Relaxed structures: TiSe2

The amount of Hf in TiSe2 was varied, by putting it in place of one Ti atom in cells of 27 and 12 atoms. In each cell the atoms and the lattice relaxed.

Hf substituting for Ti in TiSe2 (P-3m1), 11.1% Hf, relaxed in r2SCAN+D3(BJ):
{"group": "R-3m", "cell": {"a": 10.682, "c": 18.201}, "sites": [["Hf", "3a", 0, 0, 0], ["Se", "18h", 0.1033, 0.5517, 0.7517], ["Se", "18h", 0.1105, 0.221, 0.4161], ["Se", "18h", 0.1109, 0.5554, 0.4169], ["Ti", "6c", 0, 0, 0.3316], ["Ti", "18f", 0, 0.3355, 0]]}

Hf substituting for Ti in TiSe2 (P-3m1), 11.1% Hf, relaxed in rVV10:
{"group": "R-3m", "cell": {"a": 10.816, "c": 18.274}, "sites": [["Hf", "3a", 0, 0, 0], ["Se", "18h", 0.1032, 0.5516, 0.753], ["Se", "18h", 0.1104, 0.2208, 0.4173], ["Se", "18h", 0.1108, 0.5554, 0.4182], ["Ti", "6c", 0, 0, 0.3313], ["Ti", "18f", 0, 0.3358, 0]]}

Hf substituting for Ti in TiSe2 (P-3m1), 11.1% Hf, relaxed in HSE06+D3(BJ):
{"group": "R-3m", "cell": {"a": 10.509, "c": 17.474}, "sites": [["Hf", "3a", 0, 0, 0], ["Se", "18h", 0.1022, 0.5511, 0.7555], ["Se", "18h", 0.1103, 0.2207, 0.4195], ["Se", "18h", 0.1107, 0.5554, 0.4205], ["Ti", "6c", 0, 0, 0.3314], ["Ti", "18f", 0, 0.3355, 0]]}

Hf substituting for Ti in TiSe2 (P-3m1), 25% Hf, relaxed in r2SCAN+D3(BJ):
{"group": "C2/m", "cell": {"a": 12.167, "b": 7.19, "c": 8.704, "beta": 134.32}, "sites": [["Hf", "2a", 0, 0, 0], ["Se", "4i", 0.2024, 0.5, 0.6571], ["Se", "4i", 0.2101, 0, 0.6667], ["Se", "8j", 0.0408, 0.2571, 0.8285], ["Ti", "2b", 0, 0.5, 0], ["Ti", "4f", 0.25, 0.25, 0.5]]}

Hf substituting for Ti in TiSe2 (P-3m1), 25% Hf, relaxed in rVV10:
{"group": "C2/m", "cell": {"a": 12.215, "b": 7.275, "c": 8.773, "beta": 134.1}, "sites": [["Hf", "2a", 0, 0, 0], ["Se", "4i", 0.2004, 0.5, 0.6571], ["Se", "4i", 0.2081, 0, 0.6667], ["Se", "8j", 0.0429, 0.2571, 0.8285], ["Ti", "2b", 0, 0.5, 0], ["Ti", "4f", 0.25, 0.25, 0.5]]}

Hf substituting for Ti in TiSe2 (P-3m1), 25% Hf, relaxed in HSE06+D3(BJ):
{"group": "C2/m", "cell": {"a": 11.689, "b": 7.081, "c": 8.469, "beta": 133.6}, "sites": [["Hf", "2a", 0, 0, 0], ["Se", "4i", 0.1965, 0.5, 0.6557], ["Se", "4i", 0.2049, 0, 0.6668], ["Se", "8j", 0.046, 0.2581, 0.8277], ["Ti", "2b", 0, 0.5, 0], ["Ti", "4f", 0.25, 0.25, 0.5]]}
